Triclinic CoZnI3Br from first principles

This crystal was built from BeZnI4 (I222) by replacing 25% of the I by Br in an ordered pattern, then replacing Be by Co.

Structure relaxed by rVV10 in our DFT code. Relaxed separately: the hybrid HSE06+D3(BJ) (our DFT code) and r2SCAN+D3(BJ) (our DFT code).

Computing times, on virtual CPUs of a shared AMD EPYC server
Method | k-points | One run
rVV10 (our DFT code) | 7×7×9 | 2.5 min on 4 CPUs
r2SCAN+D3(BJ) (our DFT code) | 7×7×9 | 3.3 min on 8 CPUs
SCAN0 (VASP) | 3×3×3 | not given
HSE06+D3(BJ) (our DFT code) | 7×7×9 | 6.3 min on 16 CPUs
One run is the wall time to compute the 6-atom cell from scratch, at fixed geometry with those k-points, plus any analysis of its bands, orbitals and charges, which differs between methods. Semilocal runs correct the energies, forces and stresses of SCAN0 (VASP) for a coarse k-mesh, and a single run's time leaves them out.

Spin-orbit coupling is left out of the properties listed below, though the crystal holds I. The formation energy's elemental references include the Br2 molecule and the I2 molecule. HSE06+D3(BJ) (our DFT code): In tests on layered crystals, this functional made a layer's own lattice about 1% too small, and put the layers about 3% too close. Bulk CoZnI3Br was computed with parallel spins. At its relaxed geometry under rVV10, the lower of two antiparallel starts ends within 15 meV per magnetic atom, so the true order is left open. The geometry comes from the rVV10 functional, which tends to make lattice constants too large, by up to about 3%.

Method | Band gap (eV) | Formation energy (eV/atom) | Spin moment per atom (μB) | Volume per atom (Å³)
rVV10 | 0.83 | −0.663 | 0.50 | 35.14
HSE06+D3(BJ) | 3.10 | −0.985 | 0.50 | 34.45
r2SCAN+D3(BJ) | 1.72 | −0.764 | 0.50 | 36.38

In rVV10 the valence edge is mainly Co d and I p; the conduction edge is mainly Co d. SCAN0 typically makes a semiconductor's gap 0.7 eV too wide. The hybrid SCAN0 in the program VASP disagrees on the band gap, giving 4.42 eV.

At 0 K, rVV10 finds no imaginary vibration at the zone centre.

The crystal is triclinic (P1). Its primitive cell in POSCAR format:
CoZnI3Br
1.0
-3.2446 2.9165 5.6484
3.2386 -2.9035 5.6377
3.2145 2.8737 -5.6408
Co Zn Br I
1 1 1 3
Direct
0.9891 0.4997 0.4949
0.9946 0.9969 0.9934
0.6452 0.6247 0.5104
0.1127 0.1243 0.5023
0.3805 0.87 0.9986
0.8779 0.3844 0.0003